Relaxed structures: Mo3VS8

Biaxial strain was applied to Mo3VS8 in the (010) plane. Positive strain is tensile. Indices refer to the conventional cell of the ordered crystal (Pmm2). On the hexagonal axes of the simpler crystal in which V and Mo aren't told apart, (010) is of the type {0001}. The atoms and the rest of the lattice relaxed, so that the only stress is the imposed one.

Mo3VS8 (Pmm2), -0.5% biaxial strain in the (010) plane, relaxed in PBE+D3(BJ):
{"group": "Pmm2", "cell": {"a": 3.132, "b": 11.881, "c": 5.433}, "sites": [["Mo", "1a", 0, 0, 0.3342], ["Mo", "1b", 0, 0.5, 0.6652], ["Mo", "1c", 0.5, 0, 0.8342], ["S", "2g", 0, 0.1321, 0.6673], ["S", "2g", 0, 0.3734, 0.3253], ["S", "2h", 0.5, 0.132, 0.1676], ["S", "2h", 0.5, 0.3711, 0.8393], ["V", "1d", 0.5, 0.5, 0.1673]]}

Mo3VS8 (Pmm2), +0.5% biaxial strain in the (010) plane, relaxed in PBE+D3(BJ):
{"group": "Pmm2", "cell": {"a": 3.164, "b": 11.841, "c": 5.488}, "sites": [["Mo", "1a", 0, 0, 0.3342], ["Mo", "1b", 0, 0.5, 0.6651], ["Mo", "1c", 0.5, 0, 0.8342], ["S", "2g", 0, 0.1316, 0.6673], ["S", "2g", 0, 0.3739, 0.3255], ["S", "2h", 0.5, 0.1315, 0.1676], ["S", "2h", 0.5, 0.3717, 0.8391], ["V", "1d", 0.5, 0.5, 0.1674]]}

Mo3VS8 (Pmm2), +1% biaxial strain in the (010) plane, relaxed in PBE+D3(BJ):
{"group": "Pmm2", "cell": {"a": 3.179, "b": 11.823, "c": 5.515}, "sites": [["Mo", "1a", 0, 0, 0.3342], ["Mo", "1b", 0, 0.5, 0.665], ["Mo", "1c", 0.5, 0, 0.8342], ["S", "2g", 0, 0.1313, 0.6673], ["S", "2g", 0, 0.3741, 0.3256], ["S", "2h", 0.5, 0.1313, 0.1676], ["S", "2h", 0.5, 0.372, 0.839], ["V", "1d", 0.5, 0.5, 0.1675]]}

Mo3VS8 (Pmm2), +1% biaxial strain in the (010) plane, other dimensions held, relaxed in PBE+D3(BJ):
{"group": "Pmm2", "cell": {"a": 3.179, "b": 11.857, "c": 5.515}, "sites": [["Mo", "1a", 0, 0, 0.3342], ["Mo", "1b", 0, 0.5, 0.665], ["Mo", "1c", 0.5, 0, 0.8343], ["S", "2g", 0, 0.131, 0.6673], ["S", "2g", 0, 0.3744, 0.3255], ["S", "2h", 0.5, 0.1309, 0.1677], ["S", "2h", 0.5, 0.3723, 0.839], ["V", "1d", 0.5, 0.5, 0.1675]]}
